Relaxed structures: NaFeGe2O6

One point defect at a time was put into NaFeGe2O6: O vacancy (2-fold site); Fe vacancy. The perfect cell has 40 atoms. Its lattice was held, and the atoms relaxed.

NaFeGe2O6 (C2/c), spin-polarized, not the ground state, relaxed in r2SCAN:
{"group": "C2/c", "cell": {"a": 10.062, "b": 8.897, "c": 5.517, "beta": 107.58}, "sites": [["Fe", "4e", 0, 0.4027, 0.75], ["Ge", "8f", 0.2128, 0.0938, 0.7704], ["Na", "4e", 0, 0.1996, 0.25], ["O", "8f", 0.1054, 0.4177, 0.1316], ["O", "8f", 0.1384, 0.0064, 0.984], ["O", "8f", 0.1424, 0.2718, 0.6997]]}

A neutral O vacancy (2-fold site) in NaFeGe2O6 (C2/c), 40-atom cell, spin-polarized, not the ground state, relaxed in r2SCAN:
39
Lattice="-3.3534 -4.4484 -5.2661 -3.3534 4.4484 -5.2661 6.7084 4.4484 -5.2451" pbc="T T T"
O 0.603 4.371 -13.221
Na -1.241 2.66 -11.801
Ge -4.231 1.15 -11.733
Ge 0.808 5.303 -11.734
O 2.319 2.38 -11.539
O -2.521 0.691 -11.182
O 2.489 5.221 -11.208
O -0.254 4.489 -10.602
O -0.597 2.051 -9.385
Ge 0.843 -0.853 -9.336
Ge -5.013 -0.815 -9.153
Fe -2.091 0.835 -9.247
Na 2.922 1.766 -9.196
Fe 2.944 5.333 -9.168
Ge -0.023 3.659 -9.042
O -3.598 2.007 -8.873
O 1.423 6.465 -8.935
O -3.354 -0.781 -8.552
O 1.668 3.724 -8.567
O -1.089 4.492 -7.947
O 1.125 0.041 -7.831
O -1.653 0.578 -7.195
O 3.369 5.198 -7.187
O 3.574 2.43 -6.841
Ge 0.01 0.78 -6.697
Ge 5.039 5.267 -6.688
Fe -3.076 -0.734 -6.557
Na -2.786 2.735 -6.63
Fe 2.024 3.602 -6.562
O 0.561 2.361 -6.285
O -1.889 4.532 -5.362
O 0.279 -0.18 -5.226
O 5.303 4.361 -5.193
O -2.492 -0.763 -4.624
O 2.52 3.679 -4.544
O -2.261 2.036 -4.233
Ge -0.838 -0.882 -4.061
Na 1.212 1.714 -4.023
O -0.579 0.085 -2.602

A neutral O vacancy (2-fold site) in NaFeGe2O6 (C2/c), 40-atom cell, spin-polarized, not the ground state, relaxed in PBEsol:
39
Lattice="-3.3715 -4.4485 -5.2732 -3.3715 4.4485 -5.2732 6.7585 4.4485 -5.2611" pbc="T T T"
O 0.617 4.428 -13.263
Na -1.241 2.649 -11.821
Ge -4.231 1.16 -11.698
Ge 0.835 5.304 -11.729
O 2.353 2.383 -11.61
O -2.502 0.691 -11.192
O 2.534 5.228 -11.234
O -0.235 4.424 -10.639
O 1.976 -0.049 -10.473
Ge 0.844 -0.857 -9.387
Fe -2.09 0.846 -9.257
O -0.602 2.052 -9.307
Na 2.936 1.779 -9.211
Fe 2.974 5.342 -9.183
Ge -5.029 -0.809 -9.141
Ge -0.002 3.679 -9.023
O 1.438 6.445 -9.011
O -3.625 1.984 -8.946
O -3.356 -0.776 -8.559
O 1.706 3.728 -8.575
O -1.075 4.588 -7.981
O 1.143 -0.006 -7.844
O -1.677 0.565 -7.204
O 3.383 5.194 -7.202
O 3.606 2.449 -6.789
Ge 0.006 0.777 -6.747
Ge 5.071 5.256 -6.736
Fe -3.108 -0.731 -6.565
Na -2.81 2.713 -6.648
Fe 2.04 3.594 -6.568
O 0.573 2.37 -6.342
O -1.888 4.466 -5.396
O 0.291 -0.149 -5.239
O -2.522 -0.768 -4.642
O 2.522 3.684 -4.548
O -2.272 2.021 -4.171
Ge -0.85 -0.885 -4.104
Na 1.206 1.735 -4.041
O -0.574 0.036 -2.602

A neutral Fe vacancy in NaFeGe2O6 (C2/c), 40-atom cell, spin-polarized, not the ground state, relaxed in r2SCAN:
{"group": "C2", "cell": {"a": 12.486, "b": 8.897, "c": 10.062, "beta": 122.61}, "sites": [["Fe", "2a", 0, 0.7194, 0], ["Fe", "4c", 0.2404, 0.0366, 0.7411], ["Ge", "4c", 0.0205, 0.0279, 0.8097], ["Ge", "4c", 0.0436, 0.5413, 0.3188], ["Ge", "4c", 0.2038, 0.2431, 0.4398], ["Ge", "4c", 0.2282, 0.7111, 0.9306], ["Na", "2a", 0, 0.3265, 0], ["Na", "2b", 0, 0.8283, 0.5], ["Na", "4c", 0.2459, 0.426, 0.7451], ["O", "4c", 0.0153, 0.8483, 0.1582], ["O", "4c", 0.0512, 0.3521, 0.3665], ["O", "4c", 0.0735, 0.0314, 0.6811], ["O", "4c", 0.0756, 0.5499, 0.1661], ["O", "4c", 0.1174, 0.6021, 0.7651], ["O", "4c", 0.1255, 0.1131, 0.9939], ["O", "4c", 0.1286, 0.1161, 0.2772], ["O", "4c", 0.1354, 0.6523, 0.4839], ["O", "4c", 0.192, 0.7046, 0.0762], ["O", "4c", 0.2112, 0.2012, 0.6195], ["O", "4c", 0.2241, 0.9071, 0.5897], ["O", "4c", 0.2264, 0.3868, 0.1021]]}

A neutral Fe vacancy in NaFeGe2O6 (C2/c), 40-atom cell, spin-polarized, not the ground state, relaxed in PBEsol:
{"group": "C2", "cell": {"a": 12.518, "b": 8.897, "c": 10.13, "beta": 122.66}, "sites": [["Fe", "2a", 0, 0.7192, 0], ["Fe", "4c", 0.2407, 0.0367, 0.7417], ["Ge", "4c", 0.0245, 0.0281, 0.8116], ["Ge", "4c", 0.0452, 0.5416, 0.318], ["Ge", "4c", 0.2021, 0.2412, 0.4384], ["Ge", "4c", 0.2252, 0.7132, 0.9308], ["Na", "2a", 0, 0.3274, 0], ["Na", "2b", 0, 0.8287, 0.5], ["Na", "4c", 0.2442, 0.4261, 0.7446], ["O", "4c", 0.0082, 0.8459, 0.1532], ["O", "4c", 0.0497, 0.3509, 0.3639], ["O", "4c", 0.0739, 0.0335, 0.6797], ["O", "4c", 0.0759, 0.5505, 0.1643], ["O", "4c", 0.1165, 0.6022, 0.7647], ["O", "4c", 0.1264, 0.1168, 0.995], ["O", "4c", 0.1282, 0.1102, 0.2781], ["O", "4c", 0.1355, 0.6526, 0.4846], ["O", "4c", 0.1917, 0.7033, 0.079], ["O", "4c", 0.2131, 0.2013, 0.6203], ["O", "4c", 0.2272, 0.9063, 0.5951], ["O", "4c", 0.2288, 0.3901, 0.1009]]}
